Relaxed structures: Ga

Films of Ga with (010) faces were cut to different thicknesses. Each has the bulk's composition, and bare surfaces. The in-plane lattice was held at the bulk's, and all atoms relaxed.

The (010) surface of Ga (Cmce), 3.9 Å film, relaxed in PBE (GPAW):
4
Lattice="4.6038 0 0 0 4.5873 0 0 0 14.4519" pbc="T T F"
Ga 0.403 0 6.52
Ga 1.899 2.294 6.52
Ga 2.705 0 7.932
Ga 4.201 2.294 7.932

The (010) surface of Ga (Cmce), 7.7 Å film, relaxed in PBE (GPAW):
8
Lattice="4.6038 0 0 0 4.5873 0 0 0 18.3248" pbc="T T F"
Ga 0.393 0 6.35
Ga 1.909 2.294 6.35
Ga 2.727 0 7.929
Ga 4.179 2.294 7.929
Ga 1.877 0 10.396
Ga 0.425 2.294 10.396
Ga 4.211 0 11.975
Ga 2.695 2.294 11.975

The (010) surface of Ga (Cmce), 11.6 Å film, relaxed in PBE (GPAW):
12
Lattice="4.6038 0 0 0 4.5873 0 0 0 22.1976" pbc="T T F"
Ga 0.394 0 6.272
Ga 1.908 2.294 6.272
Ga 2.713 0 7.857
Ga 4.193 2.294 7.857
Ga 1.906 0 10.327
Ga 0.396 2.294 10.327
Ga 4.208 0 11.871
Ga 2.698 2.294 11.871
Ga 0.411 0 14.341
Ga 1.891 2.294 14.341
Ga 2.696 0 15.925
Ga 4.21 2.294 15.925

The (010) surface of Ga (Cmce), 15.5 Å film, relaxed in PBE (GPAW):
16
Lattice="4.6038 0 0 0 4.5873 0 0 0 26.0705" pbc="T T F"
Ga 0.376 0 6.128
Ga 1.926 2.294 6.128
Ga 2.698 0 7.796
Ga 4.208 2.294 7.796
Ga 1.929 0 10.269
Ga 0.373 2.294 10.269
Ga 4.239 0 11.797
Ga 2.667 2.294 11.797
Ga 0.365 0 14.273
Ga 1.937 2.294 14.273
Ga 2.675 0 15.802
Ga 4.231 2.294 15.802
Ga 1.906 0 18.274
Ga 0.396 2.294 18.274
Ga 4.228 0 19.942
Ga 2.678 2.294 19.942
